HfIr4Al3 (P4/mmm)

The starting structure is a calculated one from the Alexandria database (agm005957882).

Structure relaxed by PBEsol in our DFT code. Relaxed separately: the machine-learned potential PET-OMat-S and r2SCAN (our DFT code).

Computing times, on virtual CPUs of a shared AMD EPYC server
Method | k-points | One run
PBEsol (our DFT code) | 9×9×5 | 27 s on 1 CPU
r2SCAN (our DFT code) | 9×9×5 | 41 s on 1 CPU
MS-B86bl (VASP) | 9×9×5 | not given
HSE06 (our DFT code) | 7×7×4 | 44 s on 4 CPUs
HISS (our DFT code) | 7×7×4 | 47 s on 4 CPUs
PET-OMat-S | n/a | under 1 s on 1 CPU
One run is the wall time to compute the 8-atom cell from scratch, at fixed geometry with those k-points, plus any analysis of its bands, orbitals and charges, which differs between methods.

The resistivity is only the part that phonons cause in a perfect, ordered crystal, by the Boltzmann equation with harmonic phonons and no thermal expansion. In tests, half of 74 compounds measured 1.1 to 2 times r2SCAN's value, or 1.2 to 2.1 times PBEsol's, in part from their defects. A quarter measured more, carbides often several times as much, and a few about a third less than was computed. Spin-orbit coupling is left out, and can matter with Hf or Ir: in tests with Ta, W, Re, Ir and Pt, leaving it out put the resistivity 4 to 36% low. The mean over directions is the inverse of the mean conductivity, and is near a polycrystal's value.

The crystal is tetragonal (P4/mmm). Its primitive cell in extended XYZ format, in Å:
8
Lattice="4.1628 0 0 0 4.1628 0 0 0 6.6437" pbc="T T T"
Al 0 0 3.322
Al 2.081 2.081 0
Al 2.081 2.081 3.322
Hf 0 0 0
Ir 0 2.081 1.763
Ir 0 2.081 4.88
Ir 2.081 0 1.763
Ir 2.081 0 4.88

Property | PBEsol | PET-OMat-S | r2SCAN
Formation energy (eV/atom) | −0.924 | −0.955 | −1.028
Volume per atom (Å³) | 14.39 | 14.80 | 14.50
Resistivity from phonons at 300 K (mean over directions), in μΩ cm | 8.8 | n/a | n/a
Bulk modulus (GPa) | 240 | 219 | n/a

It has no band gap in PBEsol. It has none in HSE06 or HISS either.

At 0 K, PBEsol finds no imaginary vibration in a supercell of 144 atoms, though r2SCAN finds an imaginary vibration in a supercell of 144 atoms, which may only come from too few k-points.